Relaxed structures: In2Ga4P3As3

One point defect at a time was put into In2Ga4P3As3: Ga vacancy (next to 1 As and 3 P); As vacancy (next to 3 Ga and 1 In); As-on-In antisite (next to 2 As and 2 P). The perfect cell has 24 atoms. Its lattice was held, and the atoms relaxed.

In2Ga4P3As3 (P1), relaxed in r2SCAN:
24
Lattice="-0.0041 4.0131 6.6355 0.0041 4.0131 -6.6355 -10.4887 -2.0065 0.0065" pbc="T T T"
As -5.805 2.007 -4.23
P -2.197 4.013 -4.191
In -8.213 2.007 -3.322
Ga -1.234 2.007 -3.298
In -4.536 4.014 -3.259
P -1.217 2.006 -0.869
P -1.217 6.019 -0.869
P -4.591 0 -0.711
As -8.148 2.006 -0.723
P -4.591 4.013 -0.711
As -8.148 6.019 -0.723
Ga -9.43 -0.001 -0.046
Ga -2.291 0 0.023
Ga -5.742 2.006 -0.016
Ga -9.43 4.012 -0.046
Ga -2.291 4.013 0.023
Ga -5.742 6.019 -0.016
As -9.517 0 2.393
As -5.809 2.007 2.405
As -9.517 4.013 2.393
P -2.201 4.013 2.444
In -8.217 2.007 3.314
Ga -1.239 2.007 3.338
In -4.54 4.014 3.377

In2Ga4P3As3 (P1), relaxed in PBEsol:
24
Lattice="-0.0047 4.0031 6.6109 0.0047 4.0031 -6.6109 -10.4554 -2.0016 0.0074" pbc="T T T"
As -5.786 2.003 -4.214
P -2.188 4.004 -4.174
In -8.189 2.002 -3.31
Ga -1.238 2.002 -3.279
In -4.518 4.004 -3.246
P -1.217 2.001 -0.862
P -1.217 6.004 -0.862
P -4.572 0 -0.708
As -8.119 2 -0.717
P -4.572 4.003 -0.708
As -8.119 6.003 -0.717
Ga -9.403 -0.001 -0.052
Ga -9.403 4.002 -0.052
Ga -2.281 0 0.025
Ga -5.717 2.001 -0.022
Ga -2.281 4.003 0.025
Ga -5.717 6.004 -0.022
As -9.491 0 2.384
As -5.79 2.003 2.397
As -9.491 4.004 2.384
P -2.192 4.004 2.437
In -8.193 2.002 3.301
Ga -1.242 2.002 3.332
In -4.523 4.004 3.365

A neutral Ga vacancy (next to 1 As and 3 P) in In2Ga4P3As3 (P1), 24-atom cell, relaxed in r2SCAN:
23
Lattice="-0.0041 4.0131 6.6355 0.0041 4.0131 -6.6355 -10.4887 -2.0065 0.0065" pbc="T T T"
P -1.969 3.936 -4.354
As -5.817 1.977 -4.226
In -4.362 3.902 -3.269
In -8.263 1.671 -3.175
P -1.15 2.015 -0.963
P -1.321 6.037 -1.045
P -4.599 0.024 -0.74
P -4.573 3.995 -0.728
As -8.212 5.992 -0.596
As -8.223 2.045 -0.542
Ga -2.255 0.079 -0.11
Ga -2.229 3.96 -0.108
Ga -5.735 2.018 0.012
Ga -5.729 6.009 -0.031
Ga -9.487 -0.003 0.062
Ga -9.69 4.032 0.067
P -1.917 4.148 2.285
As -5.55 2.036 2.45
As -9.274 -0.053 2.499
As -0.367 6.093 2.501
Ga -1.08 2.034 3.212
In -4.284 4.139 3.347
In -8.048 2.137 3.415

A neutral Ga vacancy (next to 1 As and 3 P) in In2Ga4P3As3 (P1), 24-atom cell, relaxed in PBEsol:
23
Lattice="-0.0047 4.0031 6.6109 0.0047 4.0031 -6.6109 -10.4554 -2.0016 0.0074" pbc="T T T"
P -1.961 3.929 -4.332
As -5.812 1.976 -4.213
In -4.347 3.892 -3.256
In -8.252 1.659 -3.162
P -1.142 2.009 -1.009
P -1.31 6.02 -1.027
P -4.576 0.024 -0.74
P -4.551 3.984 -0.723
As -8.183 5.971 -0.598
As -8.193 2.044 -0.533
Ga -2.237 0.078 -0.112
Ga -2.212 3.948 -0.108
Ga -9.457 -0.007 0.046
Ga -5.711 2.01 0.01
Ga -5.705 5.995 -0.043
Ga -9.652 4.023 0.105
P -1.909 4.133 2.283
As -5.541 2.031 2.447
As -9.25 -0.055 2.481
As -0.36 6.074 2.538
Ga -1.089 2.027 3.207
In -4.27 4.133 3.328
In -8.051 2.157 3.387

A neutral As vacancy (next to 3 Ga and 1 In) in In2Ga4P3As3 (P1), 24-atom cell, relaxed in r2SCAN:
23
Lattice="-0.0041 4.0131 6.6355 0.0041 4.0131 -6.6355 -10.4887 -2.0065 0.0065" pbc="T T T"
As -5.946 2.008 -4.171
P -2.203 4.02 -4.21
In -4.586 4.046 -3.387
Ga -1.18 2.007 -3.34
In -8.018 2.008 -2.391
P -1.244 1.987 -0.882
P -1.232 6.035 -0.881
P -4.619 -0.043 -0.812
P -4.593 4.069 -0.809
Ga -5.766 2.009 -0.299
Ga -2.335 -0.008 0.009
Ga -2.294 4.018 -0.007
Ga -9.49 4.176 0.04
Ga -5.767 6.02 0.022
Ga -9.544 -0.268 0.092
As -5.858 2.026 2.162
P -2.159 4.01 2.405
As -9.376 -0.219 2.535
As -9.389 4.257 2.518
In -8.269 2.029 3.126
In -4.553 4.003 3.244
Ga -1.179 2.007 3.302
As -8.121 2.005 5.771

A neutral As vacancy (next to 3 Ga and 1 In) in In2Ga4P3As3 (P1), 24-atom cell, relaxed in PBEsol:
23
Lattice="-0.0047 4.0031 6.6109 0.0047 4.0031 -6.6109 -10.4554 -2.0016 0.0074" pbc="T T T"
P -2.2 4.006 -4.194
As -5.974 1.991 -4.126
As -9.322 3.729 -4.103
In -4.583 4.024 -3.381
Ga -1.184 2 -3.33
In -8.015 1.979 -2.278
P -1.243 1.98 -0.888
P -1.229 6.013 -0.886
P -4.598 -0.051 -0.806
P -4.576 4.065 -0.809
Ga -5.718 2.007 -0.296
Ga -9.47 -0.181 0.036
Ga -2.319 -0.006 0.009
Ga -2.283 3.999 -0.013
Ga -5.757 6.001 0.034
Ga -9.478 4.22 0.059
As -5.84 2.02 2.154
P -2.149 3.995 2.392
As -9.348 4.264 2.527
In -8.265 1.997 3.085
In -4.537 3.995 3.233
Ga -1.161 1.999 3.279
As -8.092 2.006 5.723

A neutral As-on-In antisite (next to 2 As and 2 P) in In2Ga4P3As3 (P1), 24-atom cell, relaxed in r2SCAN:
24
Lattice="-0.0041 4.0131 6.6355 0.0041 4.0131 -6.6355 -10.4887 -2.0065 0.0065" pbc="T T T"
P -2.219 4.008 -4.316
As -5.727 2.131 -4.202
In -8.171 2.046 -3.295
Ga -1.221 2.031 -3.334
As -4.435 4.012 -3.217
P -1.25 2.036 -0.908
P -1.237 5.99 -0.895
P -4.603 0 -0.753
As -8.161 1.999 -0.695
As -8.175 6.025 -0.704
P -4.68 4.014 -0.497
Ga -9.474 0.002 -0.064
Ga -2.283 0 -0.072
Ga -5.755 1.977 0.006
Ga -9.449 4.01 -0.041
Ga -2.353 4.015 0.029
Ga -5.763 6.05 -0.007
As -9.538 -0.017 2.381
As -5.742 1.887 2.445
As -9.458 4.026 2.404
P -2.172 4.017 2.441
In -8.206 1.965 3.332
Ga -1.266 1.98 3.314
In -4.526 4.017 3.329

A neutral As-on-In antisite (next to 2 As and 2 P) in In2Ga4P3As3 (P1), 24-atom cell, relaxed in PBEsol:
24
Lattice="-0.0047 4.0031 6.6109 0.0047 4.0031 -6.6109 -10.4554 -2.0016 0.0074" pbc="T T T"
P -2.227 3.999 -4.251
As -5.705 2.103 -4.207
In -8.137 2.035 -3.289
Ga -1.229 2.02 -3.297
As -4.45 4.006 -3.198
P -1.245 2.021 -0.885
P -1.232 5.985 -0.871
P -4.581 0.002 -0.747
As -8.135 1.996 -0.695
As -8.143 6.008 -0.709
P -4.636 4.003 -0.55
Ga -9.438 -0.002 -0.068
Ga -2.281 0 -0.041
Ga -5.735 1.976 -0.021
Ga -9.417 4.003 -0.044
Ga -2.321 4.003 0.029
Ga -5.741 6.032 -0.04
As -9.515 -0.026 2.376
As -5.731 1.912 2.42
As -9.445 4.021 2.399
P -2.161 4.005 2.434
In -8.189 1.964 3.306
Ga -1.269 1.981 3.328
In -4.501 4.008 3.325
